Relaxed structures: Bi2Se

Films of Bi2Se with (10-10) faces were cut to different thicknesses. Each has the bulk's composition, and bare surfaces. The in-plane lattice was held at the bulk's, and all atoms relaxed.

Bi2Se (P-3m1), relaxed in PBEsol:
{"group": "P-3m1", "cell": {"a": 4.167, "c": 23.978}, "sites": [["Bi", "2c", 0, 0, 0.1317], ["Bi", "2d", "1/3", "2/3", 0.0522], ["Bi", "2d", "1/3", "2/3", 0.2943], ["Bi", "2d", "1/3", "2/3", 0.5401], ["Se", "2c", 0, 0, 0.3641], ["Se", "2d", "1/3", "2/3", 0.7783]]}

The (10-10) surface of Bi2Se (P-3m1), 3.6 Å film, relaxed in PBEsol:
12
Lattice="4.1658 0 0 0 23.9844 0 0 0 15.406" pbc="T T F"
Bi 0 0.041 6.245
Se 0 19.904 6.662
Bi 0 5.902 6.77
Se 2.083 7.536 7.507
Bi 2.083 21.837 7.455
Bi 0 13.372 7.611
Bi 0 10.612 7.795
Se 2.083 16.448 7.899
Bi 2.083 2.147 7.951
Bi 0 18.083 8.636
Se 0 4.08 8.744
Bi 0 23.943 9.161

The (10-10) surface of Bi2Se (P-3m1), 7.2 Å film, relaxed in PBEsol:
24
Lattice="4.1658 0 0 0 23.9844 0 0 0 19.015" pbc="T T F"
Bi 0 8.18 5.721
Bi 0 0.9 6.226
Bi 2.083 3.03 6.619
Se 2.083 9.519 6.897
Bi 0 14.095 7.03
Se 0 5.963 7.385
Se 2.083 15.426 8.379
Se 0 19.206 8.407
Bi 0 11.486 8.544
Bi 0 23.151 8.811
Bi 2.083 7.023 9.094
Bi 0 3.326 9.168
Bi 2.083 20.658 9.847
Bi 0 16.961 9.921
Bi 2.083 0.833 10.204
Bi 2.083 12.498 10.471
Se 2.083 4.778 10.608
Se 0 8.558 10.636
Se 2.083 18.021 11.63
Bi 2.083 9.89 11.985
Se 0 14.465 12.118
Bi 0 20.955 12.396
Bi 2.083 23.085 12.789
Bi 2.083 15.804 13.294

The (10-10) surface of Bi2Se (P-3m1), 10.8 Å film, relaxed in PBEsol:
36
Lattice="4.1658 0 0 0 23.9844 0 0 0 22.6241" pbc="T T F"
Bi 0 1.677 6.148
Bi 0 13.491 6.592
Bi 0 5.973 6.933
Se 0 19.256 7.034
Se 2.083 7.813 7.149
Se 2.083 15.161 7.299
Bi 2.083 3.185 7.678
Bi 2.083 20.964 8.054
Bi 0 23.602 8.517
Bi 0 11.312 8.689
Bi 0 17.035 8.851
Se 0 5.249 9.533
Bi 2.083 12.954 10.141
Bi 2.083 7.289 10.159
Se 2.083 18.371 10.16
Bi 2.083 1.287 10.331
Bi 0 21.115 10.555
Se 0 15.137 11.219
Se 0 8.847 11.405
Bi 0 2.869 12.069
Bi 2.083 22.698 12.293
Se 2.083 5.613 12.464
Bi 2.083 11.03 12.483
Bi 2.083 16.695 12.465
Se 0 18.735 13.091
Bi 0 6.949 13.773
Bi 0 12.673 13.935
Bi 0 0.383 14.107
Bi 2.083 3.02 14.57
Bi 2.083 20.799 14.946
Se 2.083 8.823 15.325
Se 2.083 16.171 15.475
Se 0 4.728 15.59
Bi 0 18.011 15.691
Bi 0 10.494 16.032
Bi 0 22.307 16.476
